Relaxed structures: MgZn3O4

In MgZn3O4, a fraction x of the Mg atoms was replaced by Sn. Every composition used one cell of 16 atoms with 2 of these sites, and the atoms and the lattice relaxed.

MgZn3O4 (Cm), relaxed in r2SCAN (VASP):
{"group": "Cm", "cell": {"a": 21.505, "b": 3.254, "c": 5.612, "beta": 105.05}, "sites": [["Mg", "2a", 0.0006, 0, 0.3338], ["Mg", "2a", 0.3755, 0, 0.0437], ["O", "2a", 0.0289, 0.5, 0.199], ["O", "2a", 0.0294, 0, 0.6952], ["O", "2a", 0.1543, 0, 0.4888], ["O", "2a", 0.1546, 0.5, 0.9891], ["O", "2a", 0.2799, 0.5, 0.4454], ["O", "2a", 0.2807, 0, 0.9468], ["O", "2a", 0.4044, 0, 0.7387], ["O", "2a", 0.4057, 0.5, 0.2345], ["Zn", "2a", 0.0002, 0.5, 0.8348], ["Zn", "2a", 0.1246, 0.5, 0.2927], ["Zn", "2a", 0.1248, 0, 0.7944], ["Zn", "2a", 0.25, 0.5, 0.0808], ["Zn", "2a", 0.2501, 0, 0.5828], ["Zn", "2a", 0.3758, 0.5, 0.5389]]}

MgZn3O4 (Cm), relaxed in PBEsol (VASP):
{"group": "Cm", "cell": {"a": 21.527, "b": 3.254, "c": 5.607, "beta": 104.96}, "sites": [["Mg", "2a", 0.0007, 0, 0.3349], ["Mg", "2a", 0.3752, 0, 0.0431], ["O", "2a", 0.0291, 0.5, 0.199], ["O", "2a", 0.0297, 0, 0.6974], ["O", "2a", 0.1542, 0, 0.4877], ["O", "2a", 0.1548, 0.5, 0.9885], ["O", "2a", 0.28, 0.5, 0.4464], ["O", "2a", 0.2802, 0, 0.9466], ["O", "2a", 0.4046, 0, 0.7375], ["O", "2a", 0.4057, 0.5, 0.2345], ["Zn", "2a", 0.0002, 0.5, 0.8356], ["Zn", "2a", 0.1244, 0.5, 0.2913], ["Zn", "2a", 0.1248, 0, 0.7942], ["Zn", "2a", 0.2498, 0, 0.5827], ["Zn", "2a", 0.2499, 0.5, 0.0818], ["Zn", "2a", 0.376, 0.5, 0.5383]]}

MgSnZn6O8 (Cm), relaxed in PBEsol (VASP):
{"group": "Cm", "cell": {"a": 22.231, "b": 3.272, "c": 5.684, "beta": 103.91}, "sites": [["Mg", "2a", 0.0067, 0, 0.6727], ["O", "2a", 0.0303, 0.5, 0.8645], ["O", "2a", 0.0358, 0, 0.373], ["O", "2a", 0.1501, 0.5, 0.3047], ["O", "2a", 0.1539, 0, 0.8227], ["O", "2a", 0.259, 0, 0.5759], ["O", "2a", 0.2821, 0.5, 0.1055], ["O", "2a", 0.4143, 0.5, 0.5725], ["O", "2a", 0.415, 0, 0.117], ["Sn", "2a", 0.3686, 0, 0.7261], ["Zn", "2a", 0.0082, 0.5, 0.1829], ["Zn", "2a", 0.1226, 0.5, 0.9513], ["Zn", "2a", 0.1286, 0, 0.4599], ["Zn", "2a", 0.2417, 0.5, 0.3855], ["Zn", "2a", 0.2466, 0, 0.9094], ["Zn", "2a", 0.3759, 0.5, 0.2157]]}

SnZn3O4 (Cm), relaxed in r2SCAN (VASP):
{"group": "Cm", "cell": {"a": 22.551, "b": 3.276, "c": 5.818, "beta": 99.01}, "sites": [["O", "2a", 0.0435, 0.5, 0.9178], ["O", "2a", 0.0456, 0, 0.4222], ["O", "2a", 0.1558, 0, 0.8214], ["O", "2a", 0.1595, 0.5, 0.3145], ["O", "2a", 0.2627, 0, 0.5672], ["O", "2a", 0.2786, 0.5, 0.0501], ["O", "2a", 0.3523, 0.5, 0.4624], ["O", "2a", 0.427, 0, 0.194], ["Sn", "2a", 0.3575, 0, 0.6793], ["Sn", "2a", 0.4977, 0.5, 0.7125], ["Zn", "2a", 0.0124, 0.5, 0.2342], ["Zn", "2a", 0.1337, 0.5, 0.9765], ["Zn", "2a", 0.1376, 0, 0.4745], ["Zn", "2a", 0.245, 0, 0.8925], ["Zn", "2a", 0.2519, 0.5, 0.364], ["Zn", "2a", 0.3787, 0.5, 0.1566]]}

SnZn3O4 (Cm), relaxed in PBEsol (VASP):
{"group": "Cm", "cell": {"a": 22.423, "b": 3.278, "c": 5.798, "beta": 99.26}, "sites": [["O", "2a", 0.0429, 0.5, 0.9187], ["O", "2a", 0.0451, 0, 0.4194], ["O", "2a", 0.156, 0, 0.8229], ["O", "2a", 0.16, 0.5, 0.3162], ["O", "2a", 0.2636, 0, 0.5681], ["O", "2a", 0.2798, 0.5, 0.0507], ["O", "2a", 0.3533, 0.5, 0.4644], ["O", "2a", 0.4255, 0, 0.1882], ["Sn", "2a", 0.3593, 0, 0.6839], ["Sn", "2a", 0.4964, 0.5, 0.7107], ["Zn", "2a", 0.0114, 0.5, 0.2335], ["Zn", "2a", 0.1334, 0.5, 0.9771], ["Zn", "2a", 0.1375, 0, 0.4746], ["Zn", "2a", 0.2456, 0, 0.8926], ["Zn", "2a", 0.2525, 0.5, 0.3661], ["Zn", "2a", 0.377, 0.5, 0.1524]]}
